Magnetic moments of CsCuFeF6 (C2/c)

The starting structure is Materials Project mp-1228920.

Method
VASP relaxed the atoms and the lattice in PBE+U, with PBE PAW potentials (F, Fe_pv, Cu, Cs_sv), a 520 eV cutoff, Gaussian smearing of 0.05 eV, U = 5.3 eV on Fe d and 4×4×4 k-points along the computed cell's own vectors. r2SCAN was run once at that geometry, with no U, from the same starting spins. The spins are collinear and spin–orbit coupling is left out, so no moment has an orbital part. An atom's moment is the part within a sphere round it, so the atoms' moments needn't add up to the cell's. In a test, such moments on V to Ni lay typically 0.2 to 0.4 μB from measured ordered moments. In a test, a search of spin orders like the one below ended with antiparallel spins for three in four known antiferromagnets, and with parallel ones for seven in eight ferromagnets.

Computing times, on virtual CPUs of a shared Intel Xeon server
Method | k-points | Work | Runs | Total CPU time
PBE+U (VASP) | 4×4×4 | 1 cell of 18 atoms, relaxed | 12 | 9 h
r2SCAN (VASP) | 4×4×4 | 1 cell of 18 atoms, fixed geometry | 1 | 2.8 h
A total includes any relaxation, mostly from another method's geometry, and further runs for band edges, spin states, other properties or references, whose cells and meshes can differ.

The PBE+U formation energy is against the pure elements, each relaxed by the same method but with no U on Fe. It includes the fitted corrections of Wang et al. (2021) that the Materials Project uses: −0.462 eV for each F and −2.256 eV for each Fe. In a test on known compounds, such values lay typically 0.05 eV per atom from measured enthalpies, and over 0.18 in one case of ten. It doesn't show whether the crystal is stable against other compounds.

Structure
The crystal is monoclinic (C2/c). Its 18-atom cell in fractional coordinates:
a, b, c = 7.446, 7.446, 7.603 Å; α, β, γ = 122.52°, 119.34°, 87.18°
F 0.308 0.058 0.25
F 0.9361 0.6861 0.25
F 0.3552 0.6889 0.2592
F 0.9298 0.096 0.2408
F 0.3082 0.0481 0.6211
F 0.9269 0.687 0.8789
F 0.6919 0.942 0.75
F 0.0639 0.3139 0.75
F 0.6448 0.3111 0.7408
F 0.0702 0.904 0.7592
F 0.6918 0.9519 0.3789
F 0.0731 0.313 0.1211
Fe 0 0 0
Fe 0.5 0 0.5
Cu 0 0 0.5
Cu 0 0.5 0
Cs 0.3665 0.6165 0.75
Cs 0.6335 0.3835 0.25

Spin moments in μB, in the same order of atoms:
PBE+U: 0.00 0.00 −0.09 0.09 −0.02 0.02 0.00 0.00 −0.09 0.09 −0.02 0.02 4.39 −4.39 0.66 −0.66 0.00 0.00
r2SCAN: 0.00 0.00 −0.12 0.12 −0.04 0.04 0.00 0.00 −0.12 0.12 −0.04 0.04 4.24 −4.24 0.75 −0.75 0.00 0.00

Results
Property | Method and value
Net spin moment of the 18-atom cell | PBE+U gives 0.00 μB, r2SCAN gives 0.00 μB
Formation energy | PBE+U gives −2.533 eV/atom
Volume | PBE+U gives 16.47 Å³ per atom

In PBE+U the state given has antiparallel spins that cancel, and a gap at the computed k-points. Its spins started with sizes of 5 μB on Fe and 1 μB on Cu. The crystal was first relaxed from a start with parallel spins, and two other patterns of signs were then tried at that geometry. The lower lay 30 meV per atom of Cu or Fe below the first state, so it was relaxed in its turn and is the one given. The first had parallel spins, with a net moment of 12.00 μB for this cell. An order that wasn't tried may lie lower. The relaxation kept the symmetry of the atoms and their starting spins. Any distortions of under 0.02 Å were then averaged out. The crystal started in the space group Imma and ended in C2/c. That change may belong to this one state at 0 K, and need not be seen in a sample.